Tetragonal TiTaCSi from first principles

This crystal was built from HfTaCSi (P4/mmm; itself made from TaC by substitution) by replacing Hf by Ti.

How was it computed?
The geometry is from PBE (GPAW, 550 eV cutoff) under symmetry constraints. Values from the machine-learned potential MACE-MPA-0 follow a separate relaxation.

Computing times, on virtual CPUs of a shared server
Method | k-points | One run
PBE (GPAW) | 11×11×8 | 72 s on 2 CPUs
MACE-MPA-0 | n/a | under 1 s on 1 CPU
One run is the wall time to compute the 4-atom cell from scratch, at fixed geometry with those k-points, plus any analysis of its bands, orbitals and charges, which differs between methods.

A machine-learned potential finds that this structure, once disturbed, distorts and gains at least 38 meV per atom. The density of states is a broadened average over interpolated bands, and can be 20% or more from the value at the Fermi level itself. The formation energy's elemental references include diamond-cubic C. The Fermi velocity is from interpolated bands, which at times puts it 10 to 20% too low.

Where are the atoms?
Tetragonal, P4/mmm (No. 123), with a = 3.455 Å, c = 4.683 Å
C 1b (0, 0, 1/2)
Si 1c (1/2, 1/2, 0)
Ti 1d (1/2, 1/2, 1/2)
Ta 1a (0, 0, 0)

What does the calculation predict?
Property | Method and value
Formation energy (eV/atom) | PBE gives −0.075, MACE-MPA-0 gives −0.090
Volume per atom (Å³) | PBE gives 13.98, MACE-MPA-0 gives 13.62
Bulk modulus (GPa) | MACE-MPA-0 gives 174
Density of states at E_F (states/eV per atom) | PBE gives 0.45
Mean Fermi velocity (10⁵ m/s) | PBE gives 4.6

It has no band gap in PBE, and the states at the Fermi level are mainly Ti d and Ta d.

What is known of its stability?
At 0 K, MACE-MPA-0 finds it unstable, with imaginary vibration at the zone centre (down to 159i cm⁻¹).